Trigonal CuSiTe3 from first principles

This crystal was built from CrSiTe3 (R-3) by replacing Cr by Cu.

Structure relaxed by r2SCAN+D3(BJ) in a DFT program. Relaxed separately: the hybrid HSE06+D3(BJ) and rVV10.

Computing times, on virtual CPUs of a shared Intel Xeon server
Method | k-points | One run
r2SCAN+D3(BJ) | 6×6×6 | 2.4 min on 1 CPU
rVV10 | 6×6×6 | 99 s on 1 CPU
r2SCAN | 6×6×6 | 81 s on 1 CPU
HSE06+D3(BJ) | 6×6×6 | 1.7 min on 8 CPUs
PBEsol+DMFT (w2dynamics) | 6×6×6 | not given
One run is the wall time to compute the 10-atom cell from scratch, at fixed geometry with those k-points, plus any analysis of its bands, orbitals and charges, which differs between methods. DMFT's k-points and times are for primitive cells, which can have fewer atoms, and one run covers its bands and all the iterations of its loop.

HSE06+D3(BJ): In tests on layered crystals, this functional made a layer's own lattice about 1% too small, and put the layers about 3% too close. HSE06+D3(BJ) tends to make a metal's bands too wide and its moments too large, so a GGA is often nearer to measurement. The density of states is a broadened average over interpolated bands, and can be 20% or more from the value at the Fermi level itself.

Property | Method and value
Formation energy (eV/atom) | r2SCAN+D3(BJ) gives 0.025, HSE06+D3(BJ) gives 0.023, rVV10 gives 0.048
Volume per atom (Å³) | r2SCAN+D3(BJ) gives 25.41, HSE06+D3(BJ) gives 23.52, rVV10 gives 26.78
Density of states within 0.4 eV of E_F (states/eV per atom) | r2SCAN+D3(BJ) gives 0.64, HSE06+D3(BJ) gives 0.45, rVV10 gives 0.67

It has no band gap in r2SCAN+D3(BJ), and the states at the Fermi level are mainly Te p. It has none in HSE06+D3(BJ) either. Dynamical mean-field theory (PBEsol+DMFT in w2dynamics; U = 9.4 eV and J = 0.98 eV on Cu d; a static U of 2 eV on Te p) describes the paramagnet at 600 K. Such results depend on U and J, and some true Mott insulators stay metals. The paramagnet is a Fermi liquid. It has a mass enhancement of 1.0 and no large unscreened d moment.

At 0 K, r2SCAN+D3(BJ) finds no imaginary vibration at the zone centre. In r2SCAN+D3(BJ) it is unstable against its elements.

The crystal is trigonal (R-3). Its primitive cell in POSCAR format:
CuSiTe3
1.0
-1.956 3.388 -6.3902
3.9121 0 -6.3902
-1.956 -3.388 -6.3902
Si Cu Te
2 2 6
Direct
0.5599 0.5599 0.5599
0.4401 0.4401 0.4401
0.8366 0.8366 0.8366
0.1634 0.1634 0.1634
0.9539 0.2281 0.5818
0.0461 0.7719 0.4182
0.2281 0.5818 0.9539
0.7719 0.4182 0.0461
0.5818 0.9539 0.2281
0.4182 0.0461 0.7719